Relaxed structures: Ba2CuF6

In Ba2CuF6, every F atom was replaced by H, Cl or Br. Each began in the structure of Ba2CuF6, and the atoms and the lattice relaxed within its symmetry.

Ba2CuF6 (I4/mmm), spin-polarized, unstable to distortion according to a learned potential, relaxed in r2SCAN (VASP):
{"group": "I4/mmm", "cell": {"a": 4.17, "c": 15.388}, "sites": [["Ba", "4e", 0, 0, 0.3518], ["Cu", "2a", 0, 0, 0], ["F", "4c", 0, 0.5, 0], ["F", "4d", 0, 0.5, 0.25], ["F", "4e", 0, 0, 0.1211]]}

Ba2CuF6 (I4/mmm), spin-polarized, unstable to distortion according to a learned potential, relaxed in PBEsol (GPAW) (doubtful):
{"group": "I4/mmm", "cell": {"a": 4.12, "c": 15.619}, "sites": [["Ba", "4e", 0, 0, 0.3512], ["Cu", "2a", 0, 0, 0], ["F", "4c", 0, 0.5, 0], ["F", "4d", 0, 0.5, 0.25], ["F", "4e", 0, 0, 0.1219]]}

Ba2CuF6 (I4/mmm), spin-polarized, unstable to distortion according to a learned potential, relaxed in OFR2 (VASP):
{"group": "I4/mmm", "cell": {"a": 4.118, "c": 15.387}, "sites": [["Ba", "4e", 0, 0, 0.3514], ["Cu", "2a", 0, 0, 0], ["F", "4c", 0, 0.5, 0], ["F", "4d", 0, 0.5, 0.25], ["F", "4e", 0, 0, 0.1222]]}

Ba2CuF6 (I4/mmm), spin-polarized, unstable to distortion according to a learned potential, relaxed in LDA (SIESTA) (doubtful):
{"group": "I4/mmm", "cell": {"a": 4.035, "c": 15.082}, "sites": [["Ba", "4e", 0, 0, 0.3531], ["Cu", "2a", 0, 0, 0], ["F", "4c", 0, 0.5, 0], ["F", "4d", 0, 0.5, 0.25], ["F", "4e", 0, 0, 0.1242]]}

Ba2CuH6 (I4/mmm), unstable to distortion according to a learned potential, relaxed in PBEsol (GPAW):
{"group": "I4/mmm", "cell": {"a": 3.964, "c": 14.751}, "sites": [["Ba", "4e", 0, 0, 0.3597], ["Cu", "2a", 0, 0, 0], ["H", "4c", 0, 0.5, 0], ["H", "4d", 0, 0.5, 0.25], ["H", "4e", 0, 0, 0.1076]]}

Ba2CuH6 (I4/mmm), unstable to distortion according to a learned potential, relaxed in OFR2 (VASP):
{"group": "I4/mmm", "cell": {"a": 3.967, "c": 14.687}, "sites": [["Ba", "4e", 0, 0, 0.3597], ["Cu", "2a", 0, 0, 0], ["H", "4c", 0, 0.5, 0], ["H", "4d", 0, 0.5, 0.25], ["H", "4e", 0, 0, 0.1071]]}

Ba2CuH6 (I4/mmm), unstable to distortion according to a learned potential, relaxed in LDA (SIESTA):
{"group": "I4/mmm", "cell": {"a": 3.916, "c": 14.605}, "sites": [["Ba", "4e", 0, 0, 0.3603], ["Cu", "2a", 0, 0, 0], ["H", "4c", 0, 0.5, 0], ["H", "4d", 0, 0.5, 0.25], ["H", "4e", 0, 0, 0.1073]]}

Ba2CuCl6 (I4/mmm), unstable to distortion according to a learned potential, relaxed in PBEsol (GPAW):
{"group": "I4/mmm", "cell": {"a": 4.896, "c": 18.222}, "sites": [["Ba", "4e", 0, 0, 0.3561], ["Cl", "4c", 0, 0.5, 0], ["Cl", "4d", 0, 0.5, 0.25], ["Cl", "4e", 0, 0, 0.1219], ["Cu", "2a", 0, 0, 0]]}

Ba2CuCl6 (I4/mmm), unstable to distortion according to a learned potential, relaxed in OFR2 (VASP):
{"group": "I4/mmm", "cell": {"a": 4.897, "c": 18.152}, "sites": [["Ba", "4e", 0, 0, 0.356], ["Cl", "4c", 0, 0.5, 0], ["Cl", "4d", 0, 0.5, 0.25], ["Cl", "4e", 0, 0, 0.122], ["Cu", "2a", 0, 0, 0]]}

Ba2CuCl6 (I4/mmm), unstable to distortion according to a learned potential, relaxed in LDA (SIESTA):
{"group": "I4/mmm", "cell": {"a": 4.788, "c": 17.761}, "sites": [["Ba", "4e", 0, 0, 0.359], ["Cl", "4c", 0, 0.5, 0], ["Cl", "4d", 0, 0.5, 0.25], ["Cl", "4e", 0, 0, 0.1246], ["Cu", "2a", 0, 0, 0]]}

Ba2CuBr6 (I4/mmm), unstable to distortion according to a learned potential, relaxed in PBEsol (GPAW):
{"group": "I4/mmm", "cell": {"a": 5.179, "c": 19.224}, "sites": [["Ba", "4e", 0, 0, 0.3571], ["Br", "4c", 0, 0.5, 0], ["Br", "4d", 0, 0.5, 0.25], ["Br", "4e", 0, 0, 0.123], ["Cu", "2a", 0, 0, 0]]}

Ba2CuBr6 (I4/mmm), unstable to distortion according to a learned potential, relaxed in OFR2 (VASP):
{"group": "I4/mmm", "cell": {"a": 5.173, "c": 19.193}, "sites": [["Ba", "4e", 0, 0, 0.3566], ["Br", "4c", 0, 0.5, 0], ["Br", "4d", 0, 0.5, 0.25], ["Br", "4e", 0, 0, 0.1227], ["Cu", "2a", 0, 0, 0]]}

Ba2CuBr6 (I4/mmm), unstable to distortion according to a learned potential, relaxed in LDA (SIESTA):
{"group": "I4/mmm", "cell": {"a": 5.061, "c": 18.716}, "sites": [["Ba", "4e", 0, 0, 0.3602], ["Br", "4c", 0, 0.5, 0], ["Br", "4d", 0, 0.5, 0.25], ["Br", "4e", 0, 0, 0.1257], ["Cu", "2a", 0, 0, 0]]}
